Trigonal V2SSe3 from first principles

V2SSe3 was built from Mo2SSe3 (P3m1; itself made from MoSe2 by substitution) by replacing Mo by W, then replacing W by V.

How was it computed?
We optimised the atoms and lattice with plane-wave PBE+D3(BJ) in GPAW, keeping the symmetry.

Computing times, on virtual CPUs of a shared server
Method | k-points | One run
PBE+D3(BJ) (GPAW) | 13×13×3 | 3.1 min on 8 CPUs
One run is the wall time to compute the 6-atom cell from scratch, at fixed geometry with those k-points, plus any analysis of its bands, orbitals and charges, which differs between methods.

The density of states is a broadened average over interpolated bands, and can be 20% or more from the value at the Fermi level itself. The formation energy's elemental references include the S8 molecule. The spins were started parallel, and another order may lie lower.

Where are the atoms?
The crystal is trigonal (P3m1). Its primitive cell in extended XYZ format, in Å:
6
Lattice="3.2562 0 0 -1.6281 2.8199 0 0 0 12.1378" pbc="T T T"
S 0 0 4.565
Se 1.628 0.94 10.665
Se 1.628 0.94 7.452
Se 0 0 1.514
V 0 0 9.058
V 1.628 0.94 3.159

What does the calculation predict?
Formation energy (eV/atom): PBE+D3(BJ) gives −0.767
Spin moment per atom (μB): PBE+D3(BJ) gives 0.28
Volume per atom (Å³): PBE+D3(BJ) gives 18.58
Density of states at E_F (states/eV per atom): PBE+D3(BJ) gives 0.40

It has no band gap in PBE+D3(BJ), and the states at the Fermi level are mainly V d.